Fe6Co2PdNi (P4mm)

Fe6Co2PdNi was modelled from Fe6Co2PtNi (P4mm; itself made from Fe3Ni2 by substitution) by replacing Pt by Pd.

Method
We optimised the atoms and lattice with plane-wave PBEsol in our DFT code, keeping the symmetry. We then ran r2SCAN (Quantum ESPRESSO) on the result. For comparison we relaxed it with the hybrid HSE06 (our DFT code) and the machine-learned potential MACE-MPA-0.

Computing times, on virtual CPUs of a shared AMD EPYC server
Method | k-points | One run
PBEsol (our DFT code) | 11×11×2 | 2.3 min on 1 CPU
r2SCAN (Quantum ESPRESSO) | 11×11×2 | not given
mBEEF (VASP) | 11×11×2 | not given
HSE06 (our DFT code) | 10×10×2 | 3.1 min on 12 CPUs
MACE-MPA-0 | n/a | under 1 s on 1 CPU
PBEsol+DMFT (w2dynamics) | 12×12×2 | not given
One run is the wall time to compute the 10-atom cell from scratch, at fixed geometry with those k-points, plus any analysis of its bands, orbitals and charges, which differs between methods. DMFT's k-points and times are for primitive cells, which can have fewer atoms, and one run covers its bands and all the iterations of its loop.

HSE06 tends to make a metal's bands too wide and its moments too large, so a GGA is often nearer to measurement. The density of states is a broadened average over interpolated bands, and can be 20% or more from the value at the Fermi level itself. Bulk Fe6Co2PdNi was computed with parallel spins. At its relaxed geometry under PBEsol, the lower of two antiparallel starts ends within 15 meV per magnetic atom, so the true order is left open.

Structure
The crystal is tetragonal (P4mm). Its primitive cell in fractional coordinates:
a, b, c = 2.748, 2.748, 15.246 Å; α, β, γ = 90°, 90°, 90°
Fe 0 0 0.9127
Fe 0 0 0.1017
Fe 0 0 0.2899
Fe 0 0 0.4797
Fe 0 0 0.7151
Fe 0.5 0.5 0.0069
Co 0.5 0.5 0.1963
Co 0.5 0.5 0.3831
Ni 0.5 0.5 0.8177
Pd 0.5 0.5 0.5968

Properties
Formation energy (eV/atom): PBEsol gives 0.014, HSE06 gives −0.280, MACE-MPA-0 gives −0.007
Spin moment per atom (μB): PBEsol gives 2.06, HSE06 gives 2.35, r2SCAN gives 2.23
Volume per atom (Å³): PBEsol gives 11.51, HSE06 gives 12.44, MACE-MPA-0 gives 12.22
Bulk modulus (GPa): MACE-MPA-0 gives 187
Density of states at E_F (states/eV per atom): PBEsol gives 0.84, HSE06 gives 0.24, r2SCAN gives 0.50

It has no band gap in PBEsol, and the states at the Fermi level are mainly Fe d. It has none in HSE06 either. Dynamical mean-field theory (PBEsol+DMFT in w2dynamics; U = 7.3 eV and J = 0.88 eV on Co d; U = 6.6 eV and J = 0.82 eV on Fe d; U = 8.5 eV and J = 0.93 eV on Ni d; U = 5.1 eV and J = 0.7 eV on Pd d) describes the paramagnet at 600 K. Such results depend on U and J. The paramagnet is a bad metal, in which d electrons of Fe scatter too strongly to form quasiparticles, so it has no mass enhancement. It has unscreened d moments of up to 2.7 μB.

Stability
At 0 K, MACE-MPA-0 finds no imaginary vibration in a supercell of 40 atoms.